Computed properties of Ti2PtAl3 (P3m1)

Ti2PtAl3 was modelled from Ti2AgAl3 (P3m1; itself made from Al by substitution) by replacing Ag by Pt.

Structure relaxed by r2SCAN in our DFT code. Relaxed separately: the hybrid HSE06 (our DFT code) and PBEsol (our DFT code).

Computing times, on virtual CPUs of a shared Intel Xeon server
Method | k-points | One run
r2SCAN (our DFT code) | 14×14×3 | 1.7 min on 1 CPU
PBEsol (our DFT code) | 14×14×3 | 75 s on 1 CPU
r2SCAN (our DFT code, second run) | 14×14×3 | 73 s on 1 CPU
MS-PBEl (VASP) | 14×14×3 | not given
HSE06 (our DFT code) | 11×11×3 | 70 s on 4 CPUs
One run is the wall time to compute the 6-atom cell from scratch, at fixed geometry with those k-points, plus any analysis of its bands, orbitals and charges, which differs between methods.

HSE06 tends to make a metal's bands too wide and its moments too large, so a GGA is often nearer to measurement. The density of states is a broadened average over interpolated bands, and can be 20% or more from the value at the Fermi level itself.

data_Ti2PtAl3
_symmetry_space_group_name_H-M 'P3m1'
_symmetry_Int_Tables_number 156
_cell_length_a 2.922
_cell_length_b 2.922
_cell_length_c 13.119
_cell_angle_alpha 90
_cell_angle_beta 90
_cell_angle_gamma 120
loop_
_atom_site_label
_atom_site_fract_x
_atom_site_fract_y
_atom_site_fract_z
Al1 0 0 0.9919
Al2 0 0 0.5148
Al3 0.6667 0.3333 0.8202
Ti1 0.3333 0.6667 0.1675
Ti2 0.6667 0.3333 0.3366
Pt1 0.3333 0.6667 0.669

Formation energy (eV/atom): r2SCAN gives −0.354, HSE06 gives −0.405, PBEsol gives −0.335
Volume per atom (Å³): r2SCAN gives 16.17, HSE06 gives 16.24, PBEsol gives 15.97
Bulk modulus (GPa): PBEsol gives 121
Density of states at E_F (states/eV per atom): r2SCAN gives 0.54, HSE06 gives 0.33, PBEsol gives 0.63
Shear modulus (GPa): PBEsol gives 42
Debye temperature from elasticity (K): PBEsol gives 340

It has no band gap in r2SCAN, and the states at the Fermi level are mainly Ti d and Al p. It has none in HSE06 either. The machine-learned potential PET-OMat-S disagrees on the shear modulus, giving 24 GPa. RPA@r2SCAN in the program VASP has no result, as it didn't converge within the allowed steps.

At 0 K, r2SCAN finds no imaginary vibration at the zone centre.